Computed properties of Pd3Ni5 (P2/m)

The starting structure is that of Ni (Fm-3m), with 3/8 of the Ni replaced by Pd in one ordered arrangement.

Method
VASP relaxed the cell in PBEsol, with PBE PAW potentials (Ni, Pd), a 450 eV cutoff, Gaussian smearing of 0.1 eV. A copy was also relaxed with the machine-learned potential MACE-MPA-0.

Computing times, on virtual CPUs of a shared server
Method | k-points | One run
PBEsol (VASP) | 9×15×5 | 3.8 min on 8 CPUs
MACE-MPA-0 | n/a | under 1 s on 1 CPU
One run is the wall time to compute the 8-atom cell from scratch, at fixed geometry with those k-points, plus any analysis of its bands, orbitals and charges, which differs between methods.

The density of states is a broadened average over interpolated bands, and can be 20% or more from the value at the Fermi level itself. The spins were started parallel, and another order may lie lower.

Structure
data_Pd3Ni5
_symmetry_space_group_name_H-M 'P2/m'
_symmetry_Int_Tables_number 10
_cell_length_a 4.399
_cell_length_b 2.625
_cell_length_c 8.57
_cell_angle_alpha 90
_cell_angle_beta 102.17
_cell_angle_gamma 90
loop_
_atom_site_label
_atom_site_fract_x
_atom_site_fract_y
_atom_site_fract_z
Ni1 0 0 0
Ni2 0.5 0.5 0
Ni3 0.7579 0 0.2377
Ni4 0.5 0 0.5
Pd1 0.2655 0.5 0.2457
Pd2 0 0.5 0.5

Properties
Property | Method and value
Formation energy (eV/atom) | PBEsol gives 0.047, MACE-MPA-0 gives 0.047
Spin moment per atom (μB) | PBEsol gives 0.56
Volume per atom (Å³) | PBEsol gives 12.09, MACE-MPA-0 gives 12.71
Bulk modulus (GPa) | MACE-MPA-0 gives 184
Density of states at E_F (states/eV per atom) | PBEsol gives 1.60

It has no band gap in PBEsol, and the states at the Fermi level are mainly Ni d and Pd d.

Stability
At 0 K, MACE-MPA-0 finds no imaginary vibration in a supercell of 64 atoms. In PBEsol it is unstable against its elements.